Crystal record: MnRuCo2Ni4 (Pmm2)

This crystal was built from MnFeCo2Ni4 (Pmm2; itself made from Ni3Fe by substitution) by replacing Fe by Ru.

We optimised the atoms and lattice with plane-wave PBEsol in VASP, keeping the symmetry. For comparison we relaxed it with the machine-learned potential PET-OMat-S.

Computing times, on virtual CPUs of a shared server
Method | k-points | One run
PBEsol (VASP) | 10×10×5 | 3 min on 12 CPUs
PET-OMat-S | n/a | under 1 s on 1 CPU
One run is the wall time to compute the 8-atom cell from scratch, at fixed geometry with those k-points, plus any analysis of its bands, orbitals and charges, which differs between methods.

The density of states is a broadened average over interpolated bands, and can be 20% or more from the value at the Fermi level itself. The formation energy's elemental references include antiferromagnetic fcc Mn. The spins were started parallel, and another order may lie lower.

Orthorhombic, Pmm2 (No. 25), with a = 3.491 Å, b = 3.524 Å, c = 7.080 Å
Mn 1a (0, 0, 0.998)
Ru 1a (0, 0, 0.504)
Co 1c (1/2, 0, 0.749), 1d (1/2, 1/2, 0.999)
Ni 1b (0, 1/2, 0.752), 1b (0, 1/2, 0.249), 1c (1/2, 0, 0.247), 1d (1/2, 1/2, 0.501)

Property | Method and value
Formation energy (eV/atom) | PBEsol gives 0.065, PET-OMat-S gives 0.045
Spin moment per atom (μB) | PBEsol gives 0.84
Volume per atom (Å³) | PBEsol gives 10.89, PET-OMat-S gives 11.50
Bulk modulus (GPa) | PET-OMat-S gives 173
Density of states at E_F (states/eV per atom) | PBEsol gives 1.37

It has no band gap in PBEsol, and the states at the Fermi level are mainly Ni d and Co d. In Quantum ESPRESSO, PBEsol gives a spin moment per atom of 0.96 μB.

At 0 K, PET-OMat-S finds no imaginary vibration in a supercell of 32 atoms. In PBEsol it is unstable against its elements.